Relaxed structures: MoSe2

In MoSe2, one Mo atom in 8 was replaced by Rh or Ir. All runs used one cell of 24 atoms, in which the atoms and the lattice relaxed.

Rh substituting for Mo in MoSe2 (P63/mmc), 1 in 8, spin-polarized, relaxed in r2SCAN+D3(BJ):
{"group": "P-6m2", "cell": {"a": 6.632, "c": 12.961}, "sites": [["Mo", "1f", "2/3", "1/3", 0.5], ["Mo", "3j", 0.0015, 0.5007, 0], ["Mo", "3k", 0.1668, 0.3336, 0.5], ["Rh", "1a", 0, 0, 0], ["Se", "2g", 0, 0, 0.3728], ["Se", "2i", "2/3", "1/3", 0.1267], ["Se", "6n", 0, 0.5, 0.3725], ["Se", "6n", 0.1677, 0.3353, 0.1276]]}

Rh substituting for Mo in MoSe2 (P63/mmc), 1 in 8, spin-polarized, relaxed in rVV10 (doubtful):
{"group": "P-6m2", "cell": {"a": 6.757, "c": 13.019}, "sites": [["Mo", "1f", "2/3", "1/3", 0.5], ["Mo", "3j", 0.5012, 0.0025, 0], ["Mo", "3k", 0.1668, 0.3335, 0.5], ["Rh", "1a", 0, 0, 0], ["Se", "2g", 0, 0, 0.3711], ["Se", "2i", "2/3", "1/3", 0.1296], ["Se", "6n", 0.0002, 0.5001, 0.3709], ["Se", "6n", 0.1679, 0.3359, 0.128]]}

Ir substituting for Mo in MoSe2 (P63/mmc), 1 in 8, relaxed in r2SCAN+D3(BJ):
{"group": "Amm2", "cell": {"a": 12.943, "b": 6.587, "c": 11.565}, "sites": [["Ir", "2b", 0.5, 0, 0.197], ["Mo", "2a", 0, 0, 0.3365], ["Mo", "2a", 0, 0, 0.8356], ["Mo", "2b", 0.5, 0, 0.6648], ["Mo", "4d", 0, 0.2498, 0.5862], ["Mo", "4e", 0.5, 0.2486, 0.4088], ["Se", "4c", 0.1274, 0, 0.1701], ["Se", "4c", 0.1279, 0, 0.6693], ["Se", "4c", 0.3641, 0, 0.3455], ["Se", "4c", 0.3719, 0, 0.827], ["Se", "8f", 0.1275, 0.2495, 0.9201], ["Se", "8f", 0.3784, 0.2353, 0.0836]]}

Ir substituting for Mo in MoSe2 (P63/mmc), 1 in 8, relaxed in rVV10:
{"group": "Amm2", "cell": {"a": 13.068, "b": 6.691, "c": 11.764}, "sites": [["Ir", "2b", 0.5, 0, 0.1975], ["Mo", "2a", 0, 0, 0.3366], ["Mo", "2a", 0, 0, 0.8356], ["Mo", "2b", 0.5, 0, 0.6649], ["Mo", "4d", 0, 0.2497, 0.5863], ["Mo", "4e", 0.5, 0.2466, 0.4087], ["Se", "4c", 0.1286, 0, 0.1702], ["Se", "4c", 0.1292, 0, 0.6695], ["Se", "4c", 0.3621, 0, 0.3454], ["Se", "4c", 0.371, 0, 0.8273], ["Se", "8f", 0.1287, 0.2495, 0.9202], ["Se", "8f", 0.3767, 0.2372, 0.083]]}
